Relaxed structures: Ga3AlP2As2

The Al and Ga atoms of Ga3AlP2As2 were arranged in different patterns on the sites that they share. All patterns used one cell of 16 atoms with 8 of these sites, and the atoms and the lattice relaxed.

Ga3AlP2As2 (Fmm2), relaxed in PBE (VASP):
{"group": "Fmm2", "cell": {"a": 7.95, "b": 7.951, "c": 22.496}, "sites": [["Al", "4a", 0, 0, 0.6226], ["Al", "4a", 0, 0, 0.8726], ["As", "8d", 0.2487, 0, 0.6876], ["As", "8d", 0.2489, 0, 0.9376], ["Ga", "4a", 0, 0, 0.1233], ["Ga", "4a", 0, 0, 0.3732], ["Ga", "8b", 0.25, 0.25, 0.0025], ["Ga", "8b", 0.25, 0.25, 0.2525], ["P", "8c", 0, 0.2498, 0.8129], ["P", "8c", 0, 0.2499, 0.5629]]}

Ga3AlP2As2 (I212121), relaxed in PBE (VASP):
{"group": "I2_12_12_1", "cell": {"a": 5.621, "b": 5.622, "c": 22.497}, "sites": [["Al", "4c", 0, 0.25, 0.6902], ["As", "8d", 0.2486, 0.0012, 0.6251], ["Ga", "4c", 0, 0.25, 0.1894], ["Ga", "4c", 0, 0.25, 0.4398], ["Ga", "4c", 0, 0.25, 0.9398], ["P", "4a", 0.2498, 0.5, 0.75], ["P", "4b", 0.25, 0.4999, 0.5]]}
